Relaxed structures: BaFe2B2O7

In BaFe2B2O7, one O atom in 28 (2-fold site) was replaced by N or S. All runs used one cell of 48 atoms, in which the atoms and the lattice relaxed.

BaFe2B2O7 (R32), spin-polarized, not the ground state, relaxed in r2SCAN:
{"group": "R32", "cell": {"a": 5.147, "c": 25.589}, "sites": [["B", "6c", 0, 0, 0.2666], ["Ba", "3a", 0, 0, 0], ["Fe", "6c", 0, 0, 0.4296], ["O", "3b", 0, 0, 0.5], ["O", "18f", 0.0392, 0.4417, 0.9356]]}

BaFe2B2O7 (R32), spin-polarized, not the ground state, relaxed in r2SCAN+rVV10:
{"group": "R32", "cell": {"a": 5.137, "c": 25.465}, "sites": [["B", "6c", 0, 0, 0.2669], ["Ba", "3a", 0, 0, 0], ["Fe", "6c", 0, 0, 0.4294], ["O", "3b", 0, 0, 0.5], ["O", "18f", 0.0389, 0.441, 0.936]]}

N substituting for O (2-fold site) in BaFe2B2O7 (R32), 1 in 28, spin-polarized, not the ground state, relaxed in r2SCAN:
{"group": "R32", "cell": {"a": 10.307, "c": 25.383}, "sites": [["B", "6c", 0, 0, 0.2697], ["B", "18f", 0.0006, 0.5049, 0.265], ["Ba", "3a", 0, 0, 0], ["Ba", "9d", 0, 0.4997, 0], ["Fe", "6c", 0, 0, 0.4308], ["Fe", "18f", 0.0003, 0.4959, 0.5709], ["N", "3b", 0, 0, 0.5], ["O", "9e", 0, 0.498, 0.5], ["O", "18f", 0.0166, 0.7973, 0.0645], ["O", "18f", 0.0258, 0.3025, 0.0649], ["O", "18f", 0.0461, 0.8962, 0.7277], ["O", "18f", 0.0465, 0.8596, 0.5982]]}

N substituting for O (2-fold site) in BaFe2B2O7 (R32), 1 in 28, spin-polarized, not the ground state, relaxed in PBEsol:
{"group": "R32", "cell": {"a": 10.255, "c": 25.014}, "sites": [["B", "6c", 0, 0, 0.2272], ["B", "18f", 0.0044, 0.51, 0.7635], ["Ba", "3b", 0, 0, 0.5], ["Ba", "9e", 0, 0.5008, 0.5], ["Fe", "6c", 0, 0, 0.0652], ["Fe", "18f", 0.0007, 0.4936, 0.0718], ["N", "3a", 0, 0, 0], ["O", "9d", 0, 0.5001, 0], ["O", "18f", 0.0158, 0.7965, 0.5636], ["O", "18f", 0.0236, 0.3879, 0.2327], ["O", "18f", 0.0372, 0.8528, 0.0942], ["O", "18f", 0.0529, 0.9007, 0.2244]]}

N substituting for O (2-fold site) in BaFe2B2O7 (R32), 1 in 28, spin-polarized, not the ground state, relaxed in r2SCAN+rVV10:
{"group": "R32", "cell": {"a": 10.287, "c": 25.24}, "sites": [["B", "6c", 0, 0, 0.2708], ["B", "18f", 0.0008, 0.506, 0.2651], ["Ba", "3a", 0, 0, 0], ["Ba", "9d", 0, 0.4996, 0], ["Fe", "6c", 0, 0, 0.4305], ["Fe", "18f", 0.0004, 0.495, 0.5712], ["N", "3b", 0, 0, 0.5], ["O", "9e", 0, 0.4984, 0.5], ["O", "18f", 0.0159, 0.7971, 0.0641], ["O", "18f", 0.027, 0.3035, 0.0647], ["O", "18f", 0.0446, 0.8578, 0.598], ["O", "18f", 0.0487, 0.8981, 0.7265]]}

S substituting for O (2-fold site) in BaFe2B2O7 (R32), 1 in 28, spin-polarized, not the ground state, relaxed in r2SCAN:
48
Lattice="5.1235 8.8521 -0.0073 5.1416 -8.8625 0.0827 -5.2002 3.0021 -8.6294" pbc="T T T"
Ba -0.022 3.067 -8.588
Ba 4.982 3.002 -8.421
O -0.296 -1.285 -7.362
O 1.498 -3.581 -7.083
O -0.391 7.54 -7.124
B 0.095 0.005 -7.019
O -2.989 3.014 -6.99
O 2.284 3.049 -7.004
O 1.465 5.274 -6.982
O 1.438 0.257 -6.935
O -0.829 1.008 -6.934
B -2.66 4.344 -6.939
O -1.352 4.729 -6.854
B 2.501 4.394 -6.823
B 0.085 8.802 -6.809
O 4.373 1.007 -6.674
O 3.788 4.845 -6.701
O 1.441 8.964 -6.7
Fe 0.001 -2.793 -6.253
Fe -2.475 1.426 -6.081
Fe 2.631 1.426 -6.06
Fe -0.099 5.938 -6.132
O 5.114 -2.676 -4.271
S 0.282 -1.851 -4.256
O -2.415 1.617 -4.279
O 2.561 1.557 -4.266
Fe 4.984 -2.863 -2.474
Fe 2.409 1.53 -2.474
Fe 7.698 1.417 -2.425
Fe 5.134 6.009 -2.293
O 4.436 -4.575 -1.908
O 4.793 4.223 -1.926
O 1.173 2.814 -1.83
B 4.965 -5.828 -1.746
O 7.333 -0.263 -1.655
B 5.046 2.891 -1.749
O 3.789 -1.65 -1.627
B 2.452 -1.378 -1.56
O 1.983 -0.092 -1.614
O 6.325 2.431 -1.584
O 6.597 -2.519 -1.537
B 7.609 -1.594 -1.54
O 3.988 2.04 -1.525
O 4.097 -6.857 -1.425
O 1.545 -2.389 -1.273
O 3.744 6.844 -1.312
Ba 2.609 4.352 -0.12
Ba 7.629 4.291 0.016

S substituting for O (2-fold site) in BaFe2B2O7 (R32), 1 in 28, spin-polarized, not the ground state, relaxed in PBEsol:
48
Lattice="5.109 8.8315 -0.0088 5.1314 -8.8445 0.0981 -5.2005 3.0054 -8.5682" pbc="T T T"
Ba 4.941 3.004 -8.331
O -0.369 -1.257 -7.29
O -0.386 7.521 -7.103
O 1.485 -3.532 -7.045
B 0.076 0.022 -6.958
O 2.273 3.024 -6.966
O 1.434 0.219 -6.868
O -0.807 1.068 -6.881
O -3.039 3.027 -6.921
B -2.68 4.354 -6.898
O 1.446 5.25 -6.943
B 2.487 4.372 -6.768
O -1.36 4.714 -6.817
B 0.089 8.785 -6.774
O 1.451 8.943 -6.661
O 4.367 1.01 -6.613
O 3.774 4.822 -6.622
Fe -0.019 -2.769 -6.209
Fe -2.472 1.442 -6.053
Fe -0.113 5.924 -6.101
Fe 2.619 1.408 -6.019
O 5.09 -2.669 -4.229
S 0.283 -1.859 -4.215
O -2.394 1.606 -4.249
O 2.54 1.551 -4.228
Fe 4.969 -2.841 -2.428
Fe 7.685 1.412 -2.384
Fe 2.38 1.528 -2.437
Fe 5.136 5.989 -2.267
O 4.4 -4.542 -1.867
O 4.767 4.211 -1.915
O 1.166 2.839 -1.821
B 4.943 -5.794 -1.704
B 5.019 2.877 -1.727
O 3.803 -1.583 -1.618
O 7.322 -0.263 -1.618
O 1.928 -0.095 -1.599
O 6.299 2.411 -1.554
O 6.596 -2.53 -1.516
B 7.606 -1.597 -1.505
B 2.45 -1.367 -1.548
O 3.958 2.027 -1.493
O 4.081 -6.83 -1.367
O 1.581 -2.417 -1.27
O 3.754 6.829 -1.279
Ba 2.614 4.343 -0.136
Ba 5.186 0.088 0.041
Ba 7.587 4.254 0.021

S substituting for O (2-fold site) in BaFe2B2O7 (R32), 1 in 28, spin-polarized, not the ground state, relaxed in r2SCAN+rVV10:
48
Lattice="5.1016 8.7996 -0.0066 5.1386 -8.821 0.0747 -5.1853 2.988 -8.5373" pbc="T T T"
Ba -0.025 3.054 -8.501
Ba 4.973 2.98 -8.328
O -0.268 -1.307 -7.332
O -0.346 7.492 -7.106
O 1.493 -3.597 -6.995
B 0.134 -0.028 -6.957
O -2.929 2.969 -6.977
O 2.307 2.996 -6.99
O -0.774 0.986 -6.866
B -2.64 4.305 -6.867
O 1.465 5.209 -6.915
O 1.48 0.195 -6.836
B 2.506 4.337 -6.752
O -1.344 4.714 -6.753
B 0.126 8.742 -6.734
O 4.419 0.989 -6.582
O 3.783 4.788 -6.57
O 1.482 8.88 -6.587
Fe 0.011 -2.781 -6.172
Fe -0.076 5.916 -6.067
Fe -2.417 1.412 -6.019
Fe 2.662 1.397 -6.01
O 5.143 -2.569 -4.232
S 0.249 -1.751 -4.209
O 2.578 1.614 -4.229
O -2.346 1.691 -4.231
Fe 4.956 -2.836 -2.45
Fe 7.668 1.41 -2.402
Fe 2.373 1.535 -2.449
Fe 5.087 5.984 -2.282
O 4.38 -4.555 -1.956
O 4.753 4.189 -1.99
O 1.131 2.81 -1.81
B 4.921 -5.792 -1.734
O 7.297 -0.281 -1.681
B 5.001 2.868 -1.749
O 3.752 -1.642 -1.598
O 1.937 -0.094 -1.625
O 6.273 2.398 -1.569
O 6.545 -2.52 -1.469
B 7.567 -1.606 -1.513
B 2.415 -1.374 -1.541
O 3.937 2.037 -1.474
O 4.055 -6.807 -1.355
O 3.702 6.786 -1.269
O 1.509 -2.382 -1.241
Ba 2.606 4.301 -0.117
Ba 7.6 4.25 0.006
